CaZnAl (C2/m)

The starting structure is a calculated one, made by putting other elements into a structure from the Materials Project or the Crystallography Open Database and relaxing it with the learned potential PET-OMat.

How was it computed?
The geometry is from r2SCAN (our DFT code, 500 eV cutoff) under symmetry constraints. Values from the hybrid HSE06 (our DFT code) follow a separate relaxation.

Computing times, on virtual CPUs of a shared AMD EPYC server
Method | k-points | One run
r2SCAN (our DFT code) | 10×10×7 | 66 s on 1 CPU
r2SCAN+SOC (our DFT code) | 10×10×7 | 1.8 min on 2 CPUs
HSE06 (our DFT code) | 8×8×6 | 50 s on 6 CPUs
One run is the wall time to compute the 6-atom cell from scratch, at fixed geometry with those k-points, plus any analysis of its bands, orbitals and charges, which differs between methods.

The plasma energy is the unscreened one, from the bands' slopes on the Fermi surface, which was sampled on a fine grid of its own, and not on the k-mesh. It is not the plasmon's energy, which is shifted by transitions between bands. Among metals that have been measured, Drude fits to optical data mostly come within 10% of such values for simple and noble metals. They are up to about 40% lower for transition metals and their compounds, and lower still for strongly correlated ones. The mean over directions is a root mean square. The resistivity is only the part that phonons cause in a perfect, ordered crystal, by the Boltzmann equation with harmonic phonons and no thermal expansion. In tests, half of 74 compounds measured 1.1 to 2 times r2SCAN's value, or 1.2 to 2.1 times PBEsol's, in part from their defects. A quarter measured more, carbides often several times as much, and a few about a third less than was computed. The mean over directions is the inverse of the mean conductivity, and is near a polycrystal's value. HSE06 tends to make a metal's bands too wide and its moments too large, so a GGA is often nearer to measurement.

Where are the atoms?
The crystal is monoclinic (C2/m). Its primitive cell in extended XYZ format, in Å:
6
Lattice="5.2812 -2.2455 0.0297 5.2812 2.2455 0.0297 -4.9315 0 5.4115" pbc="T T T"
Al -0.9 0 4.881
Al 6.531 0 0.59
Ca -0.984 0 1.645
Ca 6.615 0 3.826
Zn 2.17 0 1.545
Zn 3.461 0 3.926

What does the calculation predict?
Method | Formation energy (eV/atom) | Volume per atom (Å³) | Resistivity from phonons at 300 K (mean over directions), in μΩ cm | Drude plasma energy (mean over directions), in eV
r2SCAN | −0.336 | 21.50 | 24.3 | 4.33
HSE06 | −0.295 | 22.07 | n/a | n/a

It has no band gap in r2SCAN. It has none in HSE06 either. GAM in the program VASP disagrees on the formation energy, giving 0.126 eV/atom.

What is known of its stability?
At 0 K, r2SCAN finds no imaginary vibration in a supercell of 108 atoms.